SrAl2PtPb (I4mm)

SrAl2PtPb was modelled from SrMg2PtSn (I4mm) by replacing Sn by Pb, then replacing Mg by Al.

We optimised the atoms and lattice with plane-wave r2SCAN, keeping the symmetry. For comparison we relaxed it with the hybrid HSE06, PBEsol and the machine-learned potential MACE-MPA-0.

Computing times, on virtual CPUs of a shared AMD EPYC server
Method | k-points | One run
r2SCAN | 9×9×9 | 47 s on 1 CPU
PBEsol | 9×9×9 | 48 s on 1 CPU
r2SCAN+SOC | 9×9×9 | 1.7 min on 1 CPU
HSE06 | 7×7×7 | 35 s on 4 CPUs
MACE-MPA-0 | n/a | under 1 s on 1 CPU
One run is the wall time to compute the 5-atom cell from scratch, at fixed geometry with those k-points, plus any analysis of its bands, orbitals and charges, which differs between methods.

HSE06 tends to make a metal's bands too wide and its moments too large, so a GGA is often nearer to measurement. The density of states is a broadened average over interpolated bands, and can be 20% or more from the value at the Fermi level itself.

Tetragonal, I4mm (No. 107), with a = 4.421 Å, c = 11.742 Å
Al 4b (0, 1/2, 0.2296)
Sr 2a (0, 0, 0.9961)
Pb 2a (0, 0, 0.3916)
Pt 2a (0, 0, 0.6334)

At 0 K, r2SCAN finds no imaginary vibration at the zone centre.

Property | r2SCAN | HSE06 | PBEsol | MACE-MPA-0
Formation energy (eV/atom) | −0.735 | −0.732 | −0.642 | −0.585
Volume per atom (Å³) | 22.95 | 22.81 | 22.58 | 23.61
Bulk modulus (GPa) | n/a | 71 | 72 | 52
Density of states at E_F (states/eV per atom) | 0.31 | 0.28 | 0.34 | n/a
Shear modulus (GPa) | n/a | 35 | 31 | 17
Debye temperature from elasticity (K) | n/a | 245 | 232 | 174
Highest phonon at Γ (cm⁻¹) | 299 | 294 | 308 | 277

It has no band gap in r2SCAN. It has none in HSE06 either.